Relaxed structures: Ag3Sn

The outermost plane of Ag on both faces of a (100) film of Ag3Sn was replaced by Cu, Pd or Au. The film has 12 atoms in its cell. They relaxed, at the in-plane lattice that an earlier step gave it.

A (100) film of Ag3Sn, about 7 Å thick, relaxed in PBEsol (VASP):
12
Lattice="5.9233 0 0 0 5.1238 0 0 0 17.7867" pbc="T T F"
Sn 2.962 3.399 6.39
Ag 1.493 0.842 6.528
Ag 4.43 0.842 6.528
Ag 0 3.453 6.53
Sn 0 1.681 8.893
Ag 2.962 1.747 8.893
Ag 1.532 4.276 8.893
Ag 4.391 4.276 8.893
Ag 1.493 0.842 11.258
Ag 4.43 0.842 11.258
Ag 0 3.453 11.256
Sn 2.962 3.399 11.396

A (100) film of Ag3Sn, about 7 Å thick, relaxed in WC (SIESTA):
12
Lattice="5.9233 0 0 0 5.1238 0 0 0 17.7867" pbc="T T F"
Sn 2.962 3.406 6.339
Ag 1.486 0.846 6.491
Ag 4.438 0.846 6.491
Ag 0 3.457 6.504
Sn 0 1.675 8.893
Ag 2.962 1.728 8.893
Ag 1.535 4.268 8.893
Ag 4.388 4.268 8.893
Ag 1.486 0.846 11.296
Ag 4.438 0.846 11.296
Ag 0 3.457 11.282
Sn 2.962 3.406 11.448

A (100) film of Ag3Sn, about 7 Å thick, with Cu for the outermost Ag, relaxed in PBEsol (VASP):
12
Lattice="5.9233 0 0 0 5.1238 0 0 0 18.0104" pbc="T T F"
Sn 2.962 3.382 6.572
Cu 1.36 0.765 6.934
Cu 4.563 0.765 6.934
Cu 0 3.663 6.895
Ag 2.962 1.634 9.005
Sn 0 1.793 9.005
Ag 1.55 4.237 9.005
Ag 4.373 4.237 9.005
Cu 1.36 0.765 11.076
Cu 4.563 0.765 11.076
Cu 0 3.663 11.115
Sn 2.962 3.382 11.438

A (100) film of Ag3Sn, about 7 Å thick, with Cu for the outermost Ag, relaxed in WC (SIESTA) (doubtful: this method may have relaxed the cell to another structure than the given one):
12
Lattice="5.9233 0 0 0 5.1238 0 0 0 18.0104" pbc="T T F"
Sn 2.962 3.337 6.494
Cu 1.607 0.738 6.895
Cu 4.316 0.738 6.895
Cu 0 3.796 6.895
Sn 0 1.7 9.005
Ag 2.962 1.687 9.005
Ag 1.55 4.222 9.005
Ag 4.373 4.222 9.005
Cu 1.607 0.738 11.116
Cu 4.316 0.738 11.116
Cu 0 3.796 11.116
Sn 2.962 3.337 11.516

A (100) film of Ag3Sn, about 7 Å thick, with Pd for the outermost Ag, relaxed in PBEsol (VASP):
12
Lattice="5.9233 0 0 0 5.1238 0 0 0 18.0104" pbc="T T F"
Sn 2.962 3.463 6.579
Pd 1.458 0.866 6.852
Pd 4.466 0.866 6.852
Pd 0 3.381 6.885
Sn 0 1.662 9.005
Ag 2.962 1.737 9.005
Ag 1.549 4.248 9.005
Ag 4.374 4.248 9.005
Pd 0 3.381 11.125
Pd 1.458 0.866 11.158
Pd 4.466 0.866 11.158
Sn 2.962 3.463 11.431

A (100) film of Ag3Sn, about 7 Å thick, with Pd for the outermost Ag, relaxed in WC (SIESTA):
12
Lattice="5.9233 0 0 0 5.1238 0 0 0 18.0104" pbc="T T F"
Sn 2.962 3.453 6.529
Pd 1.457 0.865 6.823
Pd 4.467 0.865 6.823
Pd 0 3.398 6.856
Sn 0 1.668 9.005
Ag 2.962 1.722 9.005
Ag 1.546 4.25 9.005
Ag 4.378 4.25 9.005
Pd 1.457 0.865 11.187
Pd 4.467 0.865 11.187
Pd 0 3.398 11.155
Sn 2.962 3.453 11.482

A (100) film of Ag3Sn, about 7 Å thick, with Au for the outermost Ag, relaxed in PBEsol (VASP):
12
Lattice="5.9233 0 0 0 5.1238 0 0 0 18.0104" pbc="T T F"
Sn 2.962 3.39 6.425
Au 0 3.462 6.644
Au 1.475 0.845 6.661
Au 4.448 0.845 6.661
Sn 0 1.688 9.005
Ag 2.962 1.765 9.005
Ag 1.556 4.257 9.005
Ag 4.367 4.257 9.005
Au 1.475 0.845 11.349
Au 4.448 0.845 11.349
Au 0 3.462 11.366
Sn 2.962 3.39 11.585

A (100) film of Ag3Sn, about 7 Å thick, with Au for the outermost Ag, relaxed in WC (SIESTA):
12
Lattice="5.9233 0 0 0 5.1238 0 0 0 18.0104" pbc="T T F"
Sn 2.962 3.407 6.382
Au 1.475 0.849 6.615
Au 4.448 0.849 6.615
Au 0 3.454 6.629
Sn 0 1.669 9.005
Ag 2.962 1.753 9.005
Ag 1.557 4.254 9.005
Ag 4.367 4.254 9.005
Au 1.475 0.849 11.395
Au 4.448 0.849 11.395
Au 0 3.454 11.381
Sn 2.962 3.407 11.628
